Relaxed structures: YTaO4

Films of YTaO4 were cut with (100) or (110) faces. Each has the bulk's composition, and bare surfaces. Indices refer to the conventional cell of the ordered crystal (Pmn21). The in-plane lattice was held at the bulk's, and all atoms relaxed.

YTaO4 (Pmn21), relaxed in r2SCAN+SOC:
{"group": "Pmn2_1", "cell": {"a": 3.556, "b": 7.804, "c": 5.474}, "sites": [["O", "2a", 0, 0.0899, 0.8568], ["O", "2a", 0, 0.1047, 0.4108], ["O", "2a", 0, 0.6016, 0.6265], ["O", "2a", 0, 0.6882, 0.1217], ["Ta", "2a", 0, 0.9236, 0.1393], ["Y", "2a", 0, 0.411, 0.345]]}

The (100) surface of YTaO4 (Pmn21), 10.6 Å film, relaxed in HSE06 (doubtful: the cells may differ in a second way, such as a distortion that only some of them made, so their differences needn't come from the stated change):
36
Lattice="7.9108 0 0 0 5.4596 0 0 0 21.8523" pbc="T T F"
O 1.773 3.586 5.729
O 6.975 5.272 6.244
O 3.522 0.577 6.347
Y 4.78 4.501 6.435
O 6.853 2.632 6.641
Ta 0.467 3.961 6.818
Ta 7.115 1.127 7.776
O 0.881 0.084 7.892
Y 2.969 1.534 8.096
O 4.221 3.308 8.071
O 5.491 0.398 8.254
O 0.828 2.719 8.311
O 7.301 1.467 9.816
O 3.179 0.511 9.999
Y 4.527 4.338 9.969
O 7.162 4.312 10.04
O 2.44 3.128 10.28
Ta 0.64 2.952 10.415
Ta 7.271 0.222 11.437
O 5.471 0.399 11.572
O 0.749 1.582 11.812
Y 3.384 1.608 11.883
O 4.732 3.241 11.853
O 0.61 4.197 12.036
O 7.083 5.448 13.541
O 2.42 3.128 13.599
O 3.69 0.579 13.781
Y 4.942 4.264 13.756
O 7.03 2.814 13.96
Ta 0.796 3.856 14.077
Ta 7.444 1.231 15.034
O 1.058 5.361 15.212
Y 3.13 1.772 15.417
O 4.389 3.307 15.505
O 0.936 2.542 15.608
O 6.138 0.856 16.124

The (100) surface of YTaO4 (Pmn21), 10.6 Å film, relaxed in PBEsol (doubtful: the cells may differ in a second way, such as a distortion that only some of them made, so their differences needn't come from the stated change):
36
Lattice="7.748 0 0 0 5.4684 0 0 0 21.8523" pbc="T T F"
O 1.922 3.648 5.829
O 3.399 0.648 6.315
O 6.798 5.229 6.26
Y 4.56 4.505 6.383
O 6.765 2.584 6.558
Ta 0.499 3.953 6.833
Ta 6.948 1.114 7.751
O 0.875 0.059 7.911
Y 2.951 1.543 8.129
O 4.171 3.333 8.07
O 5.282 0.458 8.241
O 0.81 2.7 8.315
O 7.14 1.45 9.814
O 3.06 0.496 10.029
O 6.999 4.326 10.012
Y 4.442 4.355 9.966
O 2.421 3.133 10.26
Ta 0.612 2.947 10.414
Ta 7.136 0.213 11.438
O 5.327 0.399 11.592
O 0.749 1.592 11.84
O 4.688 3.23 11.824
Y 3.306 1.621 11.886
O 0.608 4.184 12.039
O 6.938 5.434 13.537
O 2.466 3.192 13.611
Y 4.797 4.278 13.724
O 3.577 0.599 13.782
O 6.873 2.793 13.941
Ta 0.8 3.848 14.101
Ta 7.249 1.219 15.019
O 0.983 5.318 15.294
Y 3.188 1.771 15.47
O 4.349 3.383 15.538
O 0.95 2.495 15.592
O 5.826 0.914 16.023

The (100) surface of YTaO4 (Pmn21), 10.6 Å film, relaxed in r2SCAN (doubtful: the cells may differ in a second way, such as a distortion that only some of them made, so their differences needn't come from the stated change):
36
Lattice="7.8041 0 0 0 5.4769 0 0 0 21.8523" pbc="T T F"
O 1.895 3.643 5.805
O 3.449 0.641 6.288
Y 4.598 4.489 6.349
O 6.845 5.238 6.257
O 6.797 2.595 6.575
Ta 0.492 3.962 6.824
Ta 6.988 1.115 7.753
O 0.873 0.07 7.891
Y 2.959 1.533 8.106
O 4.178 3.338 8.053
O 5.334 0.458 8.243
O 0.819 2.724 8.31
O 7.197 1.466 9.813
O 3.082 0.49 10.021
O 7.06 4.341 10.013
Y 4.473 4.355 9.961
O 2.427 3.132 10.27
Ta 0.621 2.962 10.413
Ta 7.183 0.224 11.439
O 5.378 0.394 11.583
O 0.744 1.602 11.839
O 4.722 3.229 11.832
Y 3.331 1.616 11.891
O 0.607 4.204 12.04
O 6.985 5.463 13.543
O 2.47 3.197 13.61
Y 4.846 4.272 13.746
O 3.626 0.599 13.8
O 6.931 2.808 13.961
Ta 0.816 3.854 14.099
Ta 7.312 1.224 15.028
O 1.007 5.334 15.277
Y 3.207 1.751 15.504
O 0.959 2.5 15.596
O 4.355 3.38 15.565
O 5.91 0.904 16.047

The (100) surface of YTaO4 (Pmn21), 10.6 Å film, relaxed in r2SCAN+SOC (doubtful: the cells may differ in a second way, such as a distortion that only some of them made, so their differences needn't come from the stated change):
36
Lattice="7.8042 0 0 0 5.474 0 0 0 21.8523" pbc="T T F"
O 1.893 3.639 5.807
O 3.45 0.64 6.288
O 6.848 5.238 6.256
Y 4.602 4.487 6.35
O 6.797 2.596 6.578
Ta 0.492 3.961 6.825
Ta 6.99 1.116 7.754
O 0.872 0.07 7.893
Y 2.957 1.533 8.105
O 4.179 3.335 8.053
O 5.336 0.457 8.242
O 0.818 2.723 8.31
O 7.197 1.465 9.813
O 3.084 0.49 10.019
O 7.06 4.338 10.015
Y 4.474 4.352 9.962
O 2.426 3.131 10.27
Ta 0.621 2.961 10.413
Ta 7.183 0.224 11.439
O 5.378 0.394 11.583
O 0.744 1.601 11.838
O 4.721 3.227 11.833
Y 3.33 1.615 11.891
O 0.608 4.202 12.039
O 6.987 5.46 13.542
O 2.468 3.194 13.61
Y 4.847 4.27 13.747
O 3.625 0.598 13.799
O 6.932 2.807 13.96
Ta 0.815 3.853 14.098
Ta 7.313 1.224 15.028
O 1.008 5.333 15.275
Y 3.203 1.75 15.502
O 0.956 2.501 15.597
O 4.354 3.377 15.564
O 5.911 0.902 16.046

The (110) surface of YTaO4 (Pmn21), 9.7 Å film, relaxed in HSE06 (doubtful: the cells may differ in a second way, such as a distortion that only some of them made, so their differences needn't come from the stated change):
36
Lattice="5.4596 0 0 0 8.6683 0 0 0 21.7307" pbc="T T F"
O 2.797 7.745 6.171
O 5.023 1.211 6.339
O 2.28 2.049 6.505
Y 1.489 5.85 6.745
Ta 3.303 0.582 7.067
O 0.35 3.839 7.217
Ta 0.666 2.004 7.672
O 2.845 5.773 8.217
O 0.243 6.537 8.205
O 1.87 0.486 8.397
O 4.55 1.02 8.691
Y 4.558 4.746 9.057
O 0.52 2.809 9.573
Y 1.724 7.104 9.696
O 3.218 2.996 9.861
Ta 4.605 1.46 10.679
O 0.559 5.261 10.709
O 3.076 5.408 10.855
O 0.347 8.502 10.876
O 3.289 8.649 11.022
Ta 1.875 3.782 11.052
O 0.488 2.246 11.87
Y 4.453 6.806 12.034
O 3.25 2.433 12.158
Y 1.828 0.495 12.674
O 1.821 4.222 13.04
O 4.6 4.756 13.334
O 2.973 7.373 13.526
O 0.115 8.137 13.513
Ta 3.396 3.238 14.059
O 3.08 1.403 14.513
Ta 0.573 4.659 14.664
Y 4.219 8.059 14.986
O 5.009 3.193 15.225
O 2.294 4.031 15.392
O 0.067 6.165 15.559

The (110) surface of YTaO4 (Pmn21), 9.7 Å film, relaxed in PBEsol (doubtful: the cells may differ in a second way, such as a distortion that only some of them made, so their differences needn't come from the stated change):
36
Lattice="5.4684 0 0 0 8.5188 0 0 0 21.7307" pbc="T T F"
O 2.787 7.582 6.147
O 5.055 1.136 6.337
O 2.298 2.019 6.507
Y 1.471 5.753 6.75
Ta 3.321 0.551 7.07
O 0.338 3.775 7.22
Ta 0.677 1.941 7.681
O 2.839 5.667 8.22
O 0.229 6.445 8.213
O 1.889 0.452 8.417
O 4.568 0.979 8.696
Y 4.566 4.669 9.054
O 0.523 2.759 9.585
Y 1.74 6.973 9.716
O 3.219 2.915 9.841
Ta 4.603 1.443 10.686
O 0.544 5.194 10.719
O 3.081 5.321 10.845
O 0.346 8.349 10.885
Ta 1.869 3.708 11.044
O 3.278 8.476 11.012
O 0.485 2.236 11.889
Y 4.474 6.697 12.014
O 3.257 2.392 12.146
Y 1.832 0.483 12.677
O 1.834 4.172 13.035
O 4.623 4.699 13.314
O 2.963 7.225 13.517
O 0.104 8.003 13.51
Ta 3.411 3.211 14.049
O 3.072 1.377 14.511
Ta 0.587 4.601 14.661
Y 4.206 7.917 14.98
O 5.032 3.132 15.223
O 2.32 4.015 15.393
O 0.053 6.088 15.584

The (110) surface of YTaO4 (Pmn21), 9.7 Å film, relaxed in r2SCAN (doubtful: the cells may differ in a second way, such as a distortion that only some of them made, so their differences needn't come from the stated change):
36
Lattice="5.4769 0 0 0 8.5763 0 0 0 21.7307" pbc="T T F"
O 2.807 7.653 6.137
O 5.074 1.152 6.332
O 2.318 2.044 6.515
Y 1.467 5.8 6.721
Ta 3.336 0.563 7.061
O 0.334 3.793 7.2
Ta 0.685 1.965 7.673
O 2.829 5.698 8.201
O 0.218 6.493 8.193
O 1.895 0.458 8.398
O 4.578 0.99 8.69
Y 4.563 4.698 9.038
O 0.526 2.779 9.571
Y 1.732 7.035 9.699
O 3.218 2.94 9.847
Ta 4.608 1.448 10.683
O 0.546 5.217 10.714
O 3.081 5.353 10.845
O 0.342 8.409 10.886
Ta 1.87 3.738 11.048
O 3.284 8.545 11.017
O 0.48 2.247 11.884
Y 4.47 6.727 12.031
O 3.265 2.407 12.16
Y 1.824 0.488 12.693
O 1.839 4.196 13.04
O 4.634 4.728 13.333
O 2.956 7.27 13.538
O 0.091 8.065 13.529
Ta 3.423 3.221 14.058
O 3.072 1.393 14.531
Ta 0.598 4.623 14.67
Y 4.205 7.963 15.01
O 5.056 3.142 15.215
O 2.335 4.034 15.399
O 0.069 6.109 15.593

The (110) surface of YTaO4 (Pmn21), 9.7 Å film, relaxed in r2SCAN+SOC (doubtful: the cells may differ in a second way, such as a distortion that only some of them made, so their differences needn't come from the stated change):
36
Lattice="5.474 0 0 0 8.5767 0 0 0 21.7307" pbc="T T F"
O 2.805 7.654 6.139
O 5.07 1.151 6.333
O 2.317 2.044 6.517
Y 1.466 5.8 6.721
Ta 3.335 0.563 7.062
O 0.333 3.793 7.199
Ta 0.685 1.966 7.673
O 2.827 5.697 8.201
O 0.217 6.493 8.193
O 1.894 0.458 8.399
O 4.575 0.99 8.691
Y 4.561 4.697 9.038
O 0.527 2.778 9.57
Y 1.732 7.036 9.699
O 3.217 2.939 9.849
Ta 4.606 1.447 10.682
O 0.546 5.216 10.714
O 3.08 5.354 10.845
O 0.343 8.409 10.886
Ta 1.869 3.739 11.049
O 3.283 8.547 11.017
O 0.48 2.248 11.882
Y 4.469 6.727 12.032
O 3.264 2.408 12.161
Y 1.824 0.489 12.692
O 1.838 4.197 13.04
O 4.631 4.728 13.332
O 2.954 7.27 13.538
O 0.09 8.066 13.529
Ta 3.422 3.22 14.057
O 3.07 1.394 14.531
Ta 0.598 4.623 14.669
Y 4.203 7.963 15.01
O 5.054 3.142 15.213
O 2.333 4.035 15.397
O 0.068 6.108 15.591
